Relaxed structures: CoPtPdSi3

Hydrostatic pressure was applied to CoPtPdSi3. The atoms and the lattice relaxed at each pressure.

CoPtPdSi3 (P4mm), unstable to distortion according to a learned potential, relaxed in r2SCAN (VASP):
{"group": "P4mm", "cell": {"a": 2.896, "c": 9.21}, "sites": [["Co", "1a", 0, 0, 0.0004], ["Pd", "1a", 0, 0, 0.3123], ["Pt", "1a", 0, 0, 0.6873], ["Si", "1b", 0.5, 0.5, 0.1369], ["Si", "1b", 0.5, 0.5, 0.5015], ["Si", "1b", 0.5, 0.5, 0.8616]]}

CoPtPdSi3 (P4mm), at 5 GPa, relaxed in r2SCAN (VASP):
{"group": "P4mm", "cell": {"a": 2.869, "c": 9.155}, "sites": [["Co", "1a", 0, 0, 0.0008], ["Pd", "1a", 0, 0, 0.3133], ["Pt", "1a", 0, 0, 0.686], ["Si", "1b", 0.5, 0.5, 0.1375], ["Si", "1b", 0.5, 0.5, 0.5006], ["Si", "1b", 0.5, 0.5, 0.8618]]}

CoPtPdSi3 (P4mm), at 5 GPa, relaxed in PBEsol (VASP):
{"group": "P4mm", "cell": {"a": 2.876, "c": 9.067}, "sites": [["Co", "1a", 0, 0, 0.0008], ["Pd", "1a", 0, 0, 0.3151], ["Pt", "1a", 0, 0, 0.6844], ["Si", "1b", 0.5, 0.5, 0.14], ["Si", "1b", 0.5, 0.5, 0.4997], ["Si", "1b", 0.5, 0.5, 0.8601]]}

CoPtPdSi3 (P4mm), at 10 GPa, relaxed in r2SCAN (VASP):
{"group": "P4mm", "cell": {"a": 2.847, "c": 9.102}, "sites": [["Co", "1a", 0, 0, 0.0011], ["Pd", "1a", 0, 0, 0.314], ["Pt", "1a", 0, 0, 0.685], ["Si", "1b", 0.5, 0.5, 0.138], ["Si", "1b", 0.5, 0.5, 0.4998], ["Si", "1b", 0.5, 0.5, 0.862]]}

CoPtPdSi3 (P4mm), at 10 GPa, relaxed in PBEsol (VASP):
{"group": "P4mm", "cell": {"a": 2.853, "c": 9.023}, "sites": [["Co", "1a", 0, 0, 0.0011], ["Pd", "1a", 0, 0, 0.3155], ["Pt", "1a", 0, 0, 0.6836], ["Si", "1b", 0.5, 0.5, 0.1402], ["Si", "1b", 0.5, 0.5, 0.4991], ["Si", "1b", 0.5, 0.5, 0.8604]]}

CoPtPdSi3 (P4mm), at 15 GPa, relaxed in r2SCAN (VASP):
{"group": "P4mm", "cell": {"a": 2.827, "c": 9.056}, "sites": [["Co", "1a", 0, 0, 0.0014], ["Pd", "1a", 0, 0, 0.3145], ["Pt", "1a", 0, 0, 0.6843], ["Si", "1b", 0.5, 0.5, 0.1384], ["Si", "1b", 0.5, 0.5, 0.4992], ["Si", "1b", 0.5, 0.5, 0.8622]]}

CoPtPdSi3 (P4mm), at 15 GPa, relaxed in PBEsol (VASP):
{"group": "P4mm", "cell": {"a": 2.832, "c": 8.982}, "sites": [["Co", "1a", 0, 0, 0.0013], ["Pd", "1a", 0, 0, 0.3158], ["Pt", "1a", 0, 0, 0.6832], ["Si", "1b", 0.5, 0.5, 0.1404], ["Si", "1b", 0.5, 0.5, 0.4986], ["Si", "1b", 0.5, 0.5, 0.8607]]}

CoPtPdSi3 (P4mm), at 20 GPa, relaxed in r2SCAN (VASP):
{"group": "P4mm", "cell": {"a": 2.809, "c": 9.013}, "sites": [["Co", "1a", 0, 0, 0.0016], ["Pd", "1a", 0, 0, 0.3149], ["Pt", "1a", 0, 0, 0.6837], ["Si", "1b", 0.5, 0.5, 0.1387], ["Si", "1b", 0.5, 0.5, 0.4988], ["Si", "1b", 0.5, 0.5, 0.8623]]}

CoPtPdSi3 (P4mm), at 20 GPa, relaxed in PBEsol (VASP):
{"group": "P4mm", "cell": {"a": 2.813, "c": 8.942}, "sites": [["Co", "1a", 0, 0, 0.0016], ["Pd", "1a", 0, 0, 0.3158], ["Pt", "1a", 0, 0, 0.6829], ["Si", "1b", 0.5, 0.5, 0.1406], ["Si", "1b", 0.5, 0.5, 0.4982], ["Si", "1b", 0.5, 0.5, 0.8609]]}
